Relaxed structures: La3SnO

In La3SnO, every Sn atom was replaced by Al or Zr. Each began in the structure of La3SnO, and the atoms and the lattice relaxed within its symmetry.

La3SnO (Pm-3m), relaxed in AM05 (VASP):
{"group": "Pm-3m", "cell": {"a": 4.992}, "sites": [["La", "3c", 0, 0.5, 0.5], ["O", "1b", 0.5, 0.5, 0.5], ["Sn", "1a", 0, 0, 0]]}

La3AlO (Pm-3m), relaxed in AM05 (VASP):
{"group": "Pm-3m", "cell": {"a": 4.973}, "sites": [["Al", "1a", 0, 0, 0], ["La", "3c", 0, 0.5, 0.5], ["O", "1b", 0.5, 0.5, 0.5]]}

La3ZrO (Pm-3m), relaxed in AM05 (VASP):
{"group": "Pm-3m", "cell": {"a": 5.009}, "sites": [["La", "3c", 0, 0.5, 0.5], ["O", "1b", 0.5, 0.5, 0.5], ["Zr", "1a", 0, 0, 0]]}

La3AlO (Pm-3m), held on the lattice of La3SnO, relaxed in r2SCAN (our DFT code):
{"group": "Pm-3m", "cell": {"a": 5.061}, "sites": [["Al", "1a", 0, 0, 0], ["La", "3c", 0, 0.5, 0.5], ["O", "1b", 0.5, 0.5, 0.5]]}

La3AlO (Pm-3m), held on the lattice of La3SnO, relaxed in PBEsol (our DFT code):
{"group": "Pm-3m", "cell": {"a": 4.99}, "sites": [["Al", "1a", 0, 0, 0], ["La", "3c", 0, 0.5, 0.5], ["O", "1b", 0.5, 0.5, 0.5]]}

La3AlO (Pm-3m), held on the lattice of La3SnO, relaxed in AM05 (VASP):
{"group": "Pm-3m", "cell": {"a": 4.992}, "sites": [["Al", "1a", 0, 0, 0], ["La", "3c", 0, 0.5, 0.5], ["O", "1b", 0.5, 0.5, 0.5]]}
